Relaxed structures from a DFT study of Ga on Pb's site in Pb2ZrTiO6 (R3m)

They can include metastable forms and reference structures, such as a clean host or a free molecule. Learned potentials proposed many of the starting structures, and made any amorphous part.

A periodic cell (GaO78Pb25Ti13Zr13, charge +1), relaxed in r2SCAN:
130
Lattice="11.4679 -3.3105 4.7477 8.6009 1.6552 -9.4954 2.867 8.2762 9.4954" pbc="T T T"
O 9.874 2.413 -7.775
Ti 8.591 1.66 -6.233
O 7.233 0.726 -5.305
O 10.051 0.821 -5.346
O 12.931 0.8 -5.293
O 15.778 0.856 -5.324
O 8.69 3.303 -5.326
Pb 11.457 3.303 -4.778
Zr 11.441 0.006 -3.862
Zr 17.297 -0.046 -3.854
Zr 8.603 4.966 -3.869
O 15.655 -0.853 -2.901
O 5.792 1.758 -2.887
O 11.447 1.752 -2.867
O 17.2 1.762 -2.892
O 7.072 4.1 -2.876
O 10.11 4.098 -2.852
O 12.809 4.053 -2.898
O 12.949 -0.89 -2.845
O 18.595 -0.881 -2.644
Pb 14.356 1.662 -2.469
Pb 11.424 6.736 -2.453
Pb 8.577 1.702 -2.436
Ti 14.325 -1.621 -1.516
Ti 5.724 3.3 -1.521
Ti 11.478 3.328 -1.514
Ti 17.195 3.293 -1.514
O 8.563 0.017 -0.577
O 14.334 0.005 -0.563
O 4.317 2.405 -0.577
O 7.173 2.497 -0.571
O 10.051 2.49 -0.555
O 12.907 2.487 -0.585
O 15.771 2.472 -0.571
O 18.634 2.453 -0.596
O 11.555 4.997 -0.583
O 17.205 4.964 -0.572
O 9.927 7.319 -0.572
O 2.583 0.008 -0.537
O 12.738 7.684 -0.537
Pb 17.163 0.019 -0.051
Pb 5.78 0.011 -0.027
Pb 11.465 0.079 -0.03
Pb 8.497 4.996 -0.043
Pb 14.332 4.95 -0.027
Ga 12.549 9.303 0.451
Zr 2.925 1.744 0.872
Zr 8.602 1.683 0.883
Zr 14.332 1.672 0.872
Zr 11.398 6.523 0.869
O 11.474 8.429 1.738
O 11.532 -1.536 1.914
O 15.818 0.743 1.89
O 4.361 0.759 1.877
O 7.072 0.763 1.861
O 10.116 0.781 1.873
O 12.798 0.818 1.854
O 2.844 3.408 1.936
O 8.583 3.404 1.909
O 14.342 3.434 1.859
O 20.001 3.413 1.857
O 7.206 5.71 1.873
O 9.91 5.761 1.921
O 12.968 5.758 1.871
O 15.671 5.79 1.892
O 18.729 5.766 1.871
Pb 14.194 -1.572 2.291
Pb 11.398 3.265 2.323
Pb 17.234 3.307 2.313
Pb 5.765 3.408 2.325
Pb 8.603 8.373 2.291
Pb 8.536 -1.66 2.359
Pb 14.597 8.128 2.383
Ti 14.317 4.942 3.248
Ti 5.752 0.039 3.256
Ti 11.446 -0.018 3.28
Ti 8.573 4.997 3.283
Ti 20.073 4.97 3.277
O 10.023 -0.796 4.205
O 12.975 -0.654 4.175
O 17.204 1.636 4.171
O 5.726 1.669 4.185
O 11.427 1.687 4.167
O 12.89 4.127 4.178
O 15.732 4.1 4.178
O 18.591 4.131 4.164
O 4.299 4.192 4.209
O 7.131 4.154 4.203
O 10.011 4.17 4.203
O 8.561 6.627 4.205
O 14.354 6.61 4.188
O 19.996 6.615 4.201
Pb 5.575 6.72 4.583
Pb 8.58 1.612 4.71
Pb 14.277 1.709 4.692
Pb 11.423 6.66 4.699
Pb 17.244 6.658 4.719
Zr 5.723 3.32 5.64
Zr 11.462 3.312 5.618
Zr 17.171 3.33 5.613
Zr 8.583 8.286 5.622
O 4.373 7.374 6.528
O 7.227 2.42 6.635
O 12.976 2.428 6.616
O 15.681 2.427 6.639
O 9.923 2.468 6.631
O 11.398 5.055 6.646
O 17.203 5.058 6.641
O 10.088 7.38 6.619
O 12.787 7.38 6.618
O 5.641 5.039 6.744
O 7.044 7.462 6.693
Pb 8.778 4.901 7.011
Pb 11.458 0.001 7.058
Pb 14.334 5.023 7.069
Ti 5.83 6.579 7.849
Ti 14.322 1.676 8.009
Ti 11.465 6.65 7.997
O 12.879 0.876 8.945
O 14.346 3.347 8.913
O 10.004 5.819 8.923
O 12.896 5.82 8.937
O 15.797 5.76 8.931
O 18.665 5.83 8.907
O 7.095 5.839 8.975
Pb 11.454 3.278 9.471
Zr 8.618 4.949 10.349
Zr 14.292 5.002 10.4
O 12.832 4.037 11.405
O 8.585 6.702 11.388

A periodic cell (GaO78Pb25Ti13Zr13, atomic moments summing to 0.7 μB), relaxed in r2SCAN:
130
Lattice="11.4679 -3.3105 4.7477 8.6009 1.6552 -9.4954 2.867 8.2762 9.4954" pbc="T T T"
Ga 8.637 1.651 -8.914
O 9.923 2.425 -7.673
Ti 8.612 1.653 -6.136
O 7.188 0.81 -5.314
O 10.054 0.827 -5.309
O 12.911 0.817 -5.329
O 15.777 0.831 -5.32
O 8.609 3.304 -5.308
Pb 11.512 3.319 -4.776
Zr 11.507 -0.014 -3.863
Zr 17.234 -0.009 -3.904
Zr 8.618 4.968 -3.864
O 13.012 -0.895 -2.861
O 15.715 -0.866 -2.872
O 18.778 -0.927 -2.936
O 17.218 1.733 -2.88
O 5.771 1.751 -2.875
O 11.509 1.756 -2.887
O 7.09 4.099 -2.878
O 10.131 4.076 -2.874
O 12.816 4.121 -2.887
Pb 14.392 1.632 -2.44
Pb 8.595 1.662 -2.43
Pb 11.542 6.588 -2.448
Ti 14.344 -1.657 -1.499
Ti 5.733 3.303 -1.505
Ti 11.488 3.291 -1.511
Ti 17.22 3.302 -1.509
O 2.921 -0.002 -0.585
O 8.603 0 -0.581
O 14.36 -0.005 -0.568
O 4.323 2.486 -0.557
O 7.186 2.478 -0.583
O 10.059 2.462 -0.581
O 12.934 2.485 -0.59
O 15.796 2.461 -0.578
O 18.662 2.486 -0.583
O 11.485 4.953 -0.574
O 17.22 4.961 -0.587
O 10.008 7.391 -0.574
O 12.94 7.375 -0.6
Pb 5.751 0 -0.042
Pb 11.475 0.009 -0.034
Pb 17.185 0.014 -0.018
Pb 8.614 4.997 -0.047
Pb 14.335 4.982 -0.046
Zr 2.89 1.652 0.841
Zr 11.476 6.619 0.839
Zr 8.613 1.668 0.873
Zr 14.346 1.665 0.88
O 11.526 8.416 1.812
O 11.542 -1.545 1.861
O 4.392 0.773 1.869
O 7.099 0.774 1.871
O 10.123 0.751 1.85
O 12.811 0.816 1.862
O 15.866 0.773 1.872
O 2.878 3.39 1.872
O 8.621 3.414 1.874
O 14.331 3.422 1.869
O 20.053 3.408 1.867
O 18.706 5.717 1.853
O 7.275 5.76 1.862
O 9.972 5.757 1.874
O 12.986 5.756 1.869
O 15.676 5.765 1.872
Pb 14.235 -1.701 2.297
Pb 8.589 -1.621 2.305
Pb 5.744 3.301 2.305
Pb 11.5 3.32 2.301
Pb 17.267 3.322 2.306
Pb 8.532 8.229 2.303
Pb 14.365 8.229 2.308
Ti 5.732 -0.003 3.24
Ti 11.474 -0.009 3.247
Ti 8.621 4.961 3.241
Ti 14.355 4.962 3.244
Ti 20.116 4.976 3.249
O 10.009 -0.783 4.153
O 12.948 -0.765 4.163
O 5.727 1.655 4.165
O 11.46 1.663 4.16
O 17.211 1.652 4.175
O 4.314 4.134 4.164
O 7.175 4.134 4.157
O 12.908 4.133 4.169
O 15.776 4.142 4.175
O 18.63 4.131 4.162
O 10.049 4.151 4.182
O 8.608 6.623 4.166
O 14.328 6.625 4.169
O 19.981 6.622 4.164
Pb 8.642 1.629 4.699
Pb 14.34 1.633 4.7
Pb 5.745 6.616 4.708
Pb 11.489 6.602 4.725
Pb 17.294 6.594 4.694
Zr 5.769 3.304 5.614
Zr 11.484 3.312 5.615
Zr 17.202 3.3 5.61
Zr 8.604 8.269 5.633
O 7.27 2.417 6.617
O 9.973 2.406 6.609
O 12.979 2.392 6.616
O 15.682 2.433 6.623
O 5.734 5.061 6.598
O 11.495 5.058 6.625
O 17.26 5.058 6.619
O 4.423 7.41 6.604
O 7.107 7.369 6.617
O 10.138 7.387 6.614
O 12.842 7.39 6.624
Pb 11.525 0.083 7.048
Pb 8.615 4.979 7.057
Pb 14.353 4.98 7.084
Ti 14.359 1.657 7.993
Ti 5.736 6.625 7.998
Ti 11.487 6.625 7.995
O 12.914 0.814 8.918
O 14.345 3.308 8.93
O 7.183 5.784 8.907
O 10.047 5.789 8.915
O 12.926 5.802 8.936
O 15.789 5.775 8.921
O 18.658 5.787 8.923
Pb 11.451 3.305 9.461
Zr 8.607 4.962 10.361
Zr 14.329 4.954 10.404
O 12.798 4.088 11.372
O 8.62 6.716 11.365

A periodic cell (GaO78Pb25Ti13Zr13, charge -1), relaxed in r2SCAN:
130
Lattice="11.4679 -3.3105 4.7477 8.6009 1.6552 -9.4954 2.867 8.2762 9.4954" pbc="T T T"
Ga 8.602 1.649 -9.242
O 9.934 2.431 -7.576
Ti 8.603 1.652 -6.215
O 7.163 0.822 -5.287
O 10.039 0.823 -5.282
O 12.892 0.824 -5.31
O 15.754 0.83 -5.299
O 8.601 3.311 -5.288
Pb 11.472 3.304 -4.767
Zr 17.245 -0.029 -3.865
Zr 8.599 4.962 -3.853
Zr 11.475 -0.008 -3.849
O 12.995 -0.882 -2.851
O 15.694 -0.879 -2.864
O 5.722 1.747 -2.852
O 17.198 1.734 -2.867
O 11.472 1.753 -2.864
O 7.075 4.082 -2.863
O 10.122 4.09 -2.857
O 12.814 4.093 -2.863
O 18.724 -0.895 -2.826
Pb 14.369 1.64 -2.427
Pb 8.607 1.654 -2.414
Pb 11.475 6.633 -2.403
Ti 14.333 -1.66 -1.484
Ti 5.73 3.309 -1.481
Ti 11.474 3.314 -1.487
Ti 17.205 3.299 -1.497
O 2.957 -0.004 -0.568
O 8.607 -0.004 -0.559
O 14.342 -0.004 -0.558
O 7.169 2.475 -0.564
O 10.032 2.475 -0.569
O 12.911 2.478 -0.57
O 15.774 2.464 -0.565
O 18.638 2.471 -0.567
O 17.204 4.958 -0.571
O 9.987 7.369 -0.567
O 12.947 7.364 -0.57
O 4.303 2.488 -0.547
O 11.472 4.953 -0.549
Pb 5.702 0.006 -0.021
Pb 11.468 0.009 -0.015
Pb 17.199 -0.005 -0.02
Pb 8.629 4.999 -0.026
Pb 14.303 4.995 -0.029
Zr 2.827 1.627 0.883
Zr 8.597 1.661 0.889
Zr 14.337 1.663 0.889
Zr 17.197 6.617 0.885
Zr 11.467 6.666 0.883
O 11.468 -1.533 1.881
O 4.375 0.779 1.88
O 7.081 0.781 1.893
O 10.124 0.793 1.873
O 12.807 0.794 1.871
O 15.846 0.768 1.891
O 2.865 3.393 1.886
O 8.609 3.413 1.886
O 14.327 3.412 1.889
O 20.043 3.405 1.879
O 7.26 5.75 1.878
O 9.958 5.749 1.881
O 12.976 5.749 1.881
O 18.702 5.722 1.876
O 15.669 5.751 1.881
O 11.477 8.38 1.925
Pb 14.333 -1.653 2.344
Pb 8.607 -1.649 2.343
Pb 5.715 3.299 2.32
Pb 11.469 3.325 2.317
Pb 17.217 3.322 2.33
Pb 8.602 8.282 2.335
Pb 14.325 8.269 2.341
Ti 5.731 -0.005 3.257
Ti 11.47 -0.005 3.264
Ti 8.604 4.963 3.252
Ti 14.332 4.964 3.258
Ti 20.074 4.969 3.264
O 9.984 -0.747 4.178
O 12.947 -0.747 4.18
O 5.718 1.656 4.18
O 11.469 1.671 4.174
O 17.197 1.657 4.188
O 4.3 4.132 4.186
O 7.161 4.137 4.172
O 10.038 4.147 4.19
O 12.893 4.145 4.187
O 15.767 4.142 4.185
O 18.617 4.132 4.18
O 8.604 6.622 4.183
O 14.323 6.625 4.185
O 19.974 6.62 4.177
Pb 8.623 1.611 4.715
Pb 14.328 1.615 4.722
Pb 5.739 6.612 4.729
Pb 11.476 6.608 4.729
Pb 17.244 6.626 4.725
Zr 5.744 3.302 5.634
Zr 11.47 3.305 5.634
Zr 17.197 3.309 5.636
Zr 8.606 8.269 5.645
O 7.252 2.412 6.63
O 9.95 2.414 6.623
O 12.984 2.418 6.634
O 15.682 2.427 6.64
O 5.761 5.054 6.623
O 11.476 5.054 6.644
O 17.207 5.062 6.64
O 4.407 7.373 6.625
O 7.09 7.377 6.622
O 10.126 7.387 6.64
O 12.822 7.386 6.644
Pb 11.484 -0.008 7.085
Pb 8.595 4.963 7.072
Pb 14.339 4.96 7.109
Ti 14.338 1.656 8.009
Ti 5.73 6.623 8.012
Ti 11.475 6.612 8.019
O 12.898 0.821 8.933
O 14.332 3.308 8.948
O 7.183 5.783 8.92
O 10.037 5.781 8.937
O 18.642 5.79 8.935
O 12.908 5.783 8.954
O 15.767 5.785 8.951
Pb 11.463 3.31 9.479
Zr 14.336 4.964 10.439
O 12.79 4.072 11.374
O 8.599 6.718 11.38

A periodic cell (GaO36Pb11Ti6Zr6, charge +1), relaxed in r2SCAN:
60
Lattice="5.7339 -6.621 -4.7477 -2.867 8.2762 -4.7477 5.7339 6.621 4.7477" pbc="T T T"
O 3.868 2.548 -7.872
Ti 2.874 1.703 -6.192
O 4.279 0.78 -5.423
O 7.182 5.561 -5.449
O 1.459 5.712 -5.382
O 4.446 5.781 -5.173
O 5.642 -1.803 -5.111
O 2.818 3.205 -5.129
Pb 5.949 3.428 -4.975
Pb 0.148 3.484 -4.969
Pb 3.044 -1.523 -4.919
Ga 7.995 8.656 -4.183
Zr 8.656 5.055 -3.971
Zr 5.855 0.038 -3.856
Zr 2.932 5.038 -3.935
O 8.307 6.974 -3.255
O 5.703 1.833 -2.941
O 1.193 4.279 -2.877
O 6.925 4.336 -2.879
O 2.724 6.776 -2.903
O 4.267 -0.792 -2.826
O 4.064 9.187 -2.818
Pb 5.508 -3.139 -2.678
O 1.286 9.068 -2.725
O 7.273 -0.772 -2.648
Pb 3.136 1.81 -2.563
Pb 8.897 1.837 -2.624
O 4.165 4.082 -2.637
Pb 5.837 6.646 -2.59
Pb 0.214 6.719 -2.569
O 7.011 9.184 -2.606
Ti 5.795 3.379 -1.562
Ti 2.805 -1.589 -1.54
Ti 8.624 -1.609 -1.496
Ti 0.143 3.336 -1.542
Ti 2.909 8.297 -1.488
O 7.3 2.528 -0.687
O 1.642 2.616 -0.729
O 1.441 7.313 -0.586
O 7.235 7.295 -0.61
O 4.261 7.416 -0.553
O 4.438 2.327 -0.511
O 4.419 12.249 -0.542
O 2.998 -0.093 -0.448
O 5.653 4.883 -0.428
O 10.408 2.044 -0.345
O 2.735 9.776 -0.299
O 9.035 -0.18 -0.235
Pb 3.045 5.025 -0.176
Pb 5.482 0.086 -0.147
Zr 2.748 1.686 0.813
Zr 8.41 1.728 0.851
Zr 5.809 6.68 0.883
O 2.903 3.44 1.821
O 8.742 3.471 1.759
O 5.676 8.472 1.802
O 4.294 5.748 1.913
O 7.233 5.746 1.982
Pb 5.513 3.505 2.07
O 4.101 10.702 2.162

A periodic cell (GaO36Pb11Ti6Zr6, charge +1), relaxed in r2SCAN:
60
Lattice="5.7339 -6.621 -4.7477 -2.867 8.2762 -4.7477 5.7339 6.621 4.7477" pbc="T T T"
Ga 2.548 2.136 -8.844
O 3.959 2.667 -7.718
Ti 2.838 1.682 -6.141
O 4.314 0.839 -5.406
O 7.107 5.722 -5.382
O 4.306 5.669 -5.306
O 1.426 5.835 -5.318
O 5.601 -1.83 -5.168
O 2.668 3.186 -5.115
Pb 0.051 3.355 -4.873
Pb 5.861 3.48 -4.873
Zr 5.716 0.063 -3.909
Zr 2.891 4.977 -3.893
Zr 8.636 5.047 -3.929
O 8.487 7.027 -3.304
O 0.2 1.814 -2.983
O 5.932 1.806 -2.906
O 6.994 4.358 -2.89
O 2.854 6.749 -2.898
O 4.018 9.237 -2.855
O 7.154 -0.951 -2.849
O 4.212 -0.776 -2.835
O 4.279 4.028 -2.766
O 1.206 4.298 -2.828
O 1.298 8.949 -2.798
O 7.011 9.044 -2.688
Pb 5.643 -3.027 -2.576
Pb 0.189 6.717 -2.57
Pb 2.788 1.587 -2.512
Pb 8.583 1.719 -2.527
Pb 5.802 6.593 -2.527
Ti 0.078 3.336 -1.559
Ti 2.797 -1.641 -1.518
Ti 8.568 -1.607 -1.496
Ti 5.684 3.335 -1.535
Ti 2.874 8.304 -1.496
O 1.619 2.624 -0.689
O 7.352 2.639 -0.661
O 2.785 -0.02 -0.559
O 7.238 7.244 -0.624
O 1.462 7.281 -0.605
O 4.315 7.554 -0.565
O 4.356 12.233 -0.609
O 8.41 -0.074 -0.456
O 4.47 2.343 -0.504
O 5.639 4.937 -0.506
O 2.668 9.89 -0.46
O 10.427 1.86 -0.4
Pb 5.619 -0.011 -0.109
Pb 2.829 4.988 -0.08
Pb 8.555 4.996 -0.095
Zr 2.815 1.683 0.814
Zr 8.446 1.676 0.86
Zr 5.685 6.625 0.884
O 2.94 3.421 1.812
O 8.714 3.45 1.783
O 7.199 5.701 1.886
O 4.162 5.842 1.935
O 4.171 10.599 2.054
Pb 5.584 3.421 2.22

A periodic cell (GaO36Pb11Ti6Zr6, atomic moments summing to 0.7 μB), relaxed in r2SCAN:
60
Lattice="5.7339 -6.621 -4.7477 -2.867 8.2762 -4.7477 5.7339 6.621 4.7477" pbc="T T T"
Ga 2.87 1.654 -8.908
O 4.211 2.352 -7.66
Ti 2.88 1.637 -6.138
O 5.764 -1.661 -5.331
O 4.269 0.768 -5.282
O 2.912 3.285 -5.285
O 7.126 5.683 -5.329
O 1.441 5.755 -5.326
O 4.301 5.805 -5.317
Pb 2.949 -1.697 -4.798
Pb 5.763 3.35 -4.79
Zr 5.794 0 -3.885
Zr 2.88 4.952 -3.892
Zr 8.602 4.97 -3.91
O 4.296 -0.954 -2.889
O 7.275 -0.916 -2.878
O 5.666 1.741 -2.863
O 7.119 4.04 -2.872
O 1.34 4.106 -2.876
O 4.415 4.129 -2.868
O 2.824 6.713 -2.878
O 8.56 6.753 -2.916
O 4.286 8.981 -2.858
O 7.315 9.049 -2.919
O 1.571 9.109 -2.871
Pb 5.711 -3.207 -2.462
Pb 0.07 6.494 -2.457
Pb 2.969 1.615 -2.424
Pb 8.707 1.67 -2.436
Pb 5.686 6.624 -2.417
Ti 2.845 -1.666 -1.508
Ti 8.622 -1.643 -1.501
Ti 0.046 3.256 -1.5
Ti 5.77 3.311 -1.499
Ti 2.881 8.265 -1.503
O 3.006 -0.005 -0.596
O 8.611 -0.009 -0.587
O 1.462 2.484 -0.574
O 4.31 2.51 -0.561
O 7.162 2.459 -0.553
O 10.015 2.543 -0.576
O 5.758 4.96 -0.552
O 4.292 7.4 -0.556
O 1.432 7.47 -0.571
O 7.15 7.465 -0.552
O 2.922 9.913 -0.558
O 4.335 12.393 -0.559
Pb 5.739 -0.013 -0.059
Pb 5.705 9.965 -0.057
Pb 2.914 4.914 -0.049
Zr 8.607 1.638 0.843
Zr 2.875 1.618 0.851
Zr 5.766 6.599 0.913
O 2.885 3.371 1.853
O 8.626 3.383 1.866
O 4.254 5.683 1.881
O 7.322 5.759 1.876
O 5.663 8.395 1.86
O 4.388 10.756 1.868
Pb 5.666 3.301 2.291

A periodic cell (GaO36Pb11Ti6Zr6, atomic moments summing to 0.7 μB), relaxed in r2SCAN:
60
Lattice="5.7339 -6.621 -4.7477 -2.867 8.2762 -4.7477 5.7339 6.621 4.7477" pbc="T T T"
O 4.274 2.408 -7.393
Ti 2.877 1.62 -6.267
O 5.711 -1.639 -5.318
O 2.704 3.279 -5.31
O 1.428 5.787 -5.312
O 7.249 5.952 -5.29
O 4.146 0.723 -5.238
O 4.354 5.799 -5.225
Pb 2.997 -1.643 -4.835
Pb 5.783 3.224 -4.835
Pb 0.039 3.329 -4.806
Ga 7.869 7.874 -4.564
Zr 5.774 -0.055 -3.864
Zr 2.857 4.944 -3.912
Zr 8.6 4.924 -3.885
O 8.438 6.757 -2.951
O 7.274 9.055 -2.994
O 4.25 -0.954 -2.88
O 5.585 1.724 -2.87
O 1.282 4.092 -2.885
O 7.022 4.067 -2.88
O 1.489 9.046 -2.916
O 7.294 -0.836 -2.788
O 4.282 4.042 -2.818
O 2.719 6.674 -2.831
O 4.213 8.974 -2.814
Pb 5.462 -3.443 -2.541
Pb 8.81 1.629 -2.455
Pb 0.088 6.581 -2.467
Pb 2.998 1.689 -2.442
Pb 5.652 6.576 -2.38
Ti 8.498 -1.725 -1.57
Ti 2.797 -1.667 -1.486
Ti 0.019 3.283 -1.472
Ti 5.746 3.28 -1.519
Ti 2.839 8.286 -1.516
O 2.975 -0.012 -0.556
O 7.116 2.412 -0.56
O 5.641 4.941 -0.568
O 7.052 7.448 -0.602
O 1.298 7.531 -0.572
O 2.72 9.936 -0.563
O 8.85 -0.019 -0.536
O 1.436 2.533 -0.523
O 4.276 2.492 -0.54
O 9.98 2.599 -0.534
O 4.176 7.396 -0.519
O 4.355 12.317 -0.534
Pb 5.53 -0.012 -0.073
Pb 3.035 4.91 -0.115
Zr 8.485 1.647 0.849
Zr 2.717 1.585 0.882
Zr 5.799 6.616 0.903
O 4.258 5.673 1.819
O 8.7 3.335 1.925
O 7.272 5.669 1.884
O 5.627 8.363 1.91
O 4.319 10.697 1.914
O 2.956 3.364 1.951
Pb 5.579 3.406 2.277

A periodic cell (GaO36Pb11Ti6Zr6, atomic moments summing to 0.7 μB), relaxed in r2SCAN:
60
Lattice="5.7339 -6.621 -4.7477 -2.867 8.2762 -4.7477 5.7339 6.621 4.7477" pbc="T T T"
O 1.628 2.56 -7.645
O 4.318 2.36 -7.431
Ti 2.947 1.678 -6.194
O 5.793 -1.633 -5.286
O 7.218 5.686 -5.342
O 1.512 5.785 -5.309
O 4.217 0.711 -5.227
O 2.852 3.274 -5.219
O 4.415 5.823 -5.22
Pb 3.083 -1.583 -4.814
Pb 5.859 3.32 -4.809
Pb 0.098 3.351 -4.788
Ga 8.042 8.131 -4.42
Zr 2.934 4.986 -3.884
Zr 8.673 4.97 -3.921
Zr 5.889 -0.002 -3.839
O 8.402 6.804 -2.99
O 4.381 -0.959 -2.861
O 1.338 4.141 -2.87
O 7.095 4.108 -2.863
O 1.582 9.172 -2.883
O 3.011 -3.232 -2.813
O 1.681 -0.844 -2.833
O 7.39 -0.805 -2.764
O 5.657 1.755 -2.848
O 4.367 4.093 -2.787
O 2.754 6.734 -2.835
O 4.296 9.002 -2.787
Pb 5.553 -3.284 -2.498
Pb 8.907 1.722 -2.458
Pb 3.087 1.725 -2.446
Pb 0.167 6.589 -2.437
Pb 5.816 6.554 -2.381
Ti 2.847 -1.65 -1.477
Ti 8.638 -1.696 -1.507
Ti 0.091 3.31 -1.464
Ti 5.828 3.302 -1.49
Ti 2.957 8.262 -1.478
O 7.206 2.408 -0.552
O 1.391 7.529 -0.567
O 7.136 7.464 -0.582
O 3.095 0.004 -0.528
O 1.516 2.537 -0.544
O 4.372 2.514 -0.515
O 10.079 2.578 -0.511
O 5.771 4.953 -0.526
O 4.259 7.386 -0.482
O 2.88 9.905 -0.512
O 4.442 12.38 -0.471
O 9.032 -0.068 -0.423
Pb 5.594 0.019 -0.064
Pb 3.076 4.926 -0.055
Zr 2.756 1.588 0.88
Zr 8.556 1.692 0.886
Zr 5.872 6.604 0.937
O 2.988 3.391 1.89
O 4.341 5.685 1.877
O 5.691 8.39 1.902
O 4.357 10.71 1.942
Pb 5.522 3.203 2.209

A periodic cell (GaO36Pb11Ti6Zr6, charge +1), relaxed in HSE06:
60
Lattice="5.7339 -6.621 -4.7477 -2.867 8.2762 -4.7477 5.7339 6.621 4.7477" pbc="T T T"
O 4.157 2.407 -7.788
Ti 2.852 1.671 -6.248
O 2.974 3.304 -5.365
O 5.801 -1.63 -5.345
O 4.333 0.889 -5.328
O 7.066 5.729 -5.282
O 1.35 5.799 -5.288
O 4.252 5.847 -5.334
Pb 5.657 3.236 -4.792
Pb -0.015 3.353 -4.736
Ga -1.746 7.619 -4.275
Zr 5.662 0.007 -3.898
Zr 8.536 4.871 -3.876
Zr 2.925 4.979 -3.908
O 8.663 6.745 -2.984
O 7.199 -0.883 -2.911
O 5.842 1.728 -2.886
O 4.385 4.024 -2.893
O 1.379 4.123 -2.914
O 4.239 8.978 -2.921
O 4.174 -0.865 -2.83
O 7.113 4.072 -2.79
O 2.833 6.68 -2.845
O 1.514 9.06 -2.839
O 7.115 8.991 -2.69
Pb 5.982 -3.294 -2.518
Pb 5.745 6.831 -2.47
Pb 8.381 1.642 -2.424
Pb 2.656 1.739 -2.444
Pb 0.327 6.48 -2.386
Ti 2.999 -1.734 -1.646
Ti 8.666 -1.637 -1.455
Ti -0.055 3.264 -1.462
Ti 5.692 3.342 -1.487
Ti 2.9 8.343 -1.525
O 8.497 0.004 -0.556
O 4.306 2.424 -0.572
O 1.47 2.614 -0.589
O 7.27 7.338 -0.56
O 1.511 7.432 -0.564
O 4.358 7.494 -0.587
O 2.949 9.953 -0.579
O 2.595 -0.024 -0.535
O 7.136 2.475 -0.55
O 10.051 2.545 -0.48
O 5.745 4.921 -0.533
O 4.164 12.628 -0.525
Pb 8.369 5.042 -0.159
Pb 5.89 0.046 -0.055
Pb 2.733 5.008 -0.046
Zr 8.721 1.638 0.879
Zr 2.967 1.706 0.852
Zr 5.646 6.642 0.893
O 7.18 5.676 1.785
O 2.72 3.37 1.914
O 4.205 5.684 1.906
O 5.83 8.381 1.893
O 4.378 10.692 1.861
O 8.457 3.358 1.982
Pb 5.828 3.497 2.265

A periodic cell (GaO36Pb11Ti6Zr6, net moment 1 μB), relaxed in HSE06:
60
Lattice="5.7339 -6.621 -4.7477 -2.867 8.2762 -4.7477 5.7339 6.621 4.7477" pbc="T T T"
Ga 2.927 1.666 -8.886
O 4.212 2.429 -7.668
Ti 2.846 1.66 -6.098
O 5.718 -1.653 -5.335
O 4.321 0.832 -5.318
O 2.9 3.282 -5.253
O 7.092 5.744 -5.277
O 1.428 5.814 -5.293
O 4.29 5.782 -5.335
Pb 5.749 3.41 -4.759
Zr 2.849 4.961 -3.877
Zr 8.604 5.001 -3.939
Zr 5.697 0.029 -3.849
O 7.164 -0.954 -2.89
O 4.206 -0.906 -2.88
O 5.759 1.766 -2.853
O 1.349 4.13 -2.857
O 7.164 4.061 -2.881
O 4.45 4.172 -2.875
O 2.988 6.727 -2.875
O 8.686 6.754 -2.923
O 7.311 9.004 -2.905
O 4.222 9.143 -2.894
O 1.502 9.006 -2.846
Pb 5.931 -3.179 -2.472
Pb 8.524 1.84 -2.465
Pb 2.617 1.536 -2.441
Pb 5.599 6.534 -2.422
Pb -0.018 6.608 -2.414
Ti 2.904 -1.656 -1.473
Ti 8.676 -1.632 -1.477
Ti -0.005 3.314 -1.478
Ti 5.688 3.289 -1.483
Ti 2.842 8.263 -1.487
O 2.866 -0.008 -0.597
O 8.477 -0.019 -0.561
O 1.431 2.539 -0.574
O 7.157 2.505 -0.578
O 9.995 2.534 -0.603
O 5.742 4.976 -0.57
O 1.476 7.417 -0.559
O 4.326 7.47 -0.571
O 2.889 9.909 -0.581
O 4.349 12.33 -0.611
O 4.323 2.511 -0.53
O 7.22 7.446 -0.506
Pb 5.871 -0.026 -0.037
Pb 2.767 4.92 -0.003
Pb 8.551 4.944 -0.007
Pb 5.689 9.926 -0.006
Zr 8.677 1.628 0.828
Zr 2.928 1.632 0.854
Zr 5.662 6.584 0.919
O 8.53 3.386 1.833
O 4.372 10.691 1.831
O 2.777 3.367 1.87
O 4.152 5.718 1.89
O 7.242 5.763 1.862
O 5.802 8.373 1.864
Pb 5.978 3.211 2.249

A periodic cell (GaO36Pb11Ti6Zr6, charge -1), relaxed in HSE06:
60
Lattice="5.7339 -6.621 -4.7477 -2.867 8.2762 -4.7477 5.7339 6.621 4.7477" pbc="T T T"
Ga 2.96 1.693 -9.248
O 4.225 2.393 -7.663
Ti 2.816 1.666 -6.192
O 5.714 -1.641 -5.353
O 4.353 0.866 -5.318
O 2.941 3.304 -5.276
O 7.064 5.728 -5.264
O 1.433 5.805 -5.307
O 4.28 5.797 -5.341
Pb 5.708 3.383 -4.773
Zr 5.684 0.028 -3.861
Zr 2.839 4.955 -3.88
Zr 8.59 5.049 -3.921
O 7.161 -0.963 -2.904
O 4.207 -0.921 -2.893
O 7.171 4.034 -2.891
O 1.358 4.103 -2.866
O 4.449 4.169 -2.884
O 3.008 6.731 -2.883
O 4.214 9.159 -2.917
O 5.746 1.753 -2.837
O 8.694 6.684 -2.792
O 1.493 9.003 -2.839
O 7.261 9.025 -2.785
Pb 5.915 -3.216 -2.455
Pb 2.6 1.545 -2.462
Pb 8.507 1.88 -2.47
Pb 5.613 6.545 -2.405
Pb -0.152 6.684 -2.436
Ti 2.907 -1.661 -1.482
Ti 8.669 -1.637 -1.483
Ti -0.013 3.341 -1.495
Ti 5.682 3.283 -1.478
Ti 2.829 8.253 -1.487
O 2.892 -0.008 -0.606
O 8.455 -0.021 -0.555
O 7.15 2.518 -0.579
O 1.433 2.557 -0.577
O 9.985 2.568 -0.598
O 5.76 4.988 -0.575
O 4.347 7.483 -0.576
O 2.915 9.907 -0.596
O 4.364 12.332 -0.594
O 4.327 2.534 -0.509
O 1.5 7.428 -0.53
O 7.239 7.457 -0.479
Pb 5.882 -0.02 -0.042
Pb 2.762 4.912 -0.003
Pb 8.533 4.938 -0.028
Pb 5.664 9.91 -0.029
Zr 8.733 1.601 0.843
Zr 2.896 1.617 0.866
Zr 5.663 6.582 0.924
O 8.511 3.38 1.836
O 4.368 10.67 1.818
O 2.764 3.362 1.877
O 4.144 5.708 1.878
O 7.251 5.768 1.862
O 5.803 8.368 1.865
Pb 6 3.156 2.242
